Crystal record: Ag2PtGa (F-43m)

This crystal was modelled from Li2PtGa (F-43m) by replacing Li by Ag.

The geometry is from PBE (GPAW, 550 eV cutoff) under symmetry constraints. Values from the machine-learned potential SevenNet-0 follow a separate relaxation.

Computing times, on virtual CPUs of a shared server
Method | k-points | One run
PBE (GPAW) | 11×11×11 | 49 s on 2 CPUs
r2SCAN (VASP) | 11×11×11 | not given
SevenNet-0 | n/a | under 1 s on 1 CPU
One run is the wall time to compute the 4-atom cell from scratch, at fixed geometry with those k-points, plus any analysis of its bands, orbitals and charges, which differs between methods.

A machine-learned potential finds that this structure, once disturbed, distorts and gains at least 33 meV per atom. The plasma energy is the unscreened one, from the bands' slopes on the Fermi surface, which was sampled on a fine grid of its own, and not on the k-mesh. It is not the plasmon's energy, which is shifted by transitions between bands. Among metals that have been measured, Drude fits to optical data mostly come within 10% of such values for simple and noble metals. They are up to about 40% lower for transition metals and their compounds, and lower still for strongly correlated ones. Spin-orbit coupling can matter with Pt: in tests on metals with 5d elements, it lowered the plasma energy by 5% typically and 17% at most. The product ρλ of resistivity and mean free path follows from the Fermi surface alone, which was sampled on a fine grid of its own, and not on the k-mesh. It assumes one mean free path λ for all electrons, and gives neither ρ nor λ by itself. The smaller it is, the less resistivity a thin film's or wire's surfaces add. As a guide to real films it is rough: among metals that have been measured, fits to resistivity against thickness match it for some, and are larger for most, at times tenfold. Spin-orbit coupling can matter with Pt: in tests on W and Pt, it raised ρλ by 10 to 25%.

The crystal is cubic (F-43m). Its primitive cell in extended XYZ format, in Å:
4
Lattice="0 3.206 3.206 3.206 0 3.206 3.206 3.206 0" pbc="T T T"
Ag 3.206 3.206 3.206
Ag 1.603 1.603 1.603
Ga 4.809 4.809 4.809
Pt 0 0 0

Formation energy (eV/atom): PBE gives −0.155, SevenNet-0 gives −0.183
Volume per atom (Å³): PBE gives 16.48, SevenNet-0 gives 16.52
Drude plasma energy (mean over directions), in eV: PBE gives 7.64
Resistivity times mean free path, ρλ (mean over directions), in 10⁻¹⁶ Ω m²: PBE gives 8.8

It has no band gap in PBE.

At 0 K, PBE in the program VASP finds almost no stiffness against one strain.